Relaxed structures: GeSb2Te4

One point defect at a time was put into a sheet of GeSb2Te4: Sb-on-Ge antisite; Te vacancy (next to 3 Ge); Te vacancy (next to 6 Sb). The perfect cell has 28 atoms. Its lattice was held, and the atoms relaxed.

A neutral Sb-on-Ge antisite in a sheet of GeSb2Te4, 28-atom cell, relaxed in PBE (VASP):
28
Lattice="8.534 0 0 -4.267 7.3907 0 0 0 24.0227" pbc="T T F"
Te 2.133 3.825 6.335
Te 0.112 7.326 6.335
Te 4.155 7.326 6.335
Te -2.133 3.695 6.413
Sb 2.133 1.232 7.752
Ge 6.401 1.245 7.841
Ge -0.011 4.921 7.841
Ge 4.278 4.921 7.841
Te 2.134 6.159 10.047
Te -0.02 2.475 10.065
Te 4.287 2.475 10.065
Te -2.134 6.136 10.065
Sb 0.003 0.002 11.792
Sb 4.264 0.002 11.792
Sb 2.134 3.692 11.792
Sb -2.133 3.695 11.938
Te 2.133 1.232 13.795
Te 6.4 1.211 13.819
Te 0.018 4.937 13.819
Te 4.249 4.937 13.819
Sb 0.001 2.463 15.849
Sb 4.266 2.463 15.849
Sb -2.133 6.16 15.849
Sb 2.134 6.159 15.962
Te -2.133 3.695 17.542
Te 0.038 0.022 17.59
Te 4.229 0.022 17.59
Te 2.134 3.651 17.59

A neutral Te vacancy (next to 3 Ge) in a sheet of GeSb2Te4, 28-atom cell, relaxed in PBE (VASP):
27
Lattice="8.534 0 0 -4.267 7.3907 0 0 0 24.0227" pbc="T T F"
Te 4.267 0.022 6.405
Te 2.153 3.684 6.405
Te 6.381 3.684 6.405
Ge 0 4.927 7.83
Ge 2.305 1.331 7.911
Ge 6.229 1.331 7.911
Ge 4.267 4.729 7.911
Te 4.267 2.464 9.761
Te 0 2.482 10.054
Te -2.118 6.15 10.054
Te 2.118 6.15 10.054
Sb 0 0 11.785
Sb -2.13 3.698 11.814
Sb 2.13 3.698 11.814
Sb 0 7.386 11.814
Te 0 4.927 13.709
Te 2.108 1.217 13.815
Te 6.426 1.217 13.815
Te 4.267 4.956 13.815
Sb 4.267 2.464 15.838
Sb 0 2.471 15.888
Sb -2.127 6.155 15.888
Sb 2.127 6.155 15.888
Te 0 0 17.54
Te 4.267 0.071 17.59
Te 2.195 3.66 17.59
Te 6.339 3.66 17.59

A neutral Te vacancy (next to 6 Sb) in a sheet of GeSb2Te4, 28-atom cell, relaxed in PBE (VASP):
27
Lattice="8.534 0 0 -4.267 7.3907 0 0 0 24.0227" pbc="T T F"
Te 6.384 3.689 6.423
Te 4.248 7.352 6.446
Te 2.14 3.695 6.468
Te -0.006 7.374 6.46
Ge 2.107 1.214 7.837
Ge 6.411 1.243 7.829
Ge -0.027 4.892 7.819
Ge 4.267 4.921 7.928
Te -0.005 2.476 9.991
Te 4.293 2.414 10.103
Te -2.054 6.183 10.074
Te 2.063 6.182 10.132
Sb -4.243 7.353 11.606
Sb 2.202 3.704 11.715
Sb -2.135 3.727 11.781
Sb 4.076 0.208 12.273
Te 6.411 1.225 13.815
Te 4.267 4.904 13.764
Te 0.001 4.957 13.866
Sb 4.084 2.236 15.417
Sb -2.062 6.186 15.814
Sb 2.152 6.135 15.86
Sb 0.028 2.483 16.036
Te 6.331 3.717 17.4
Te 4.29 0.038 17.496
Te 2.196 3.667 17.546
Te 8.514 0.001 17.64
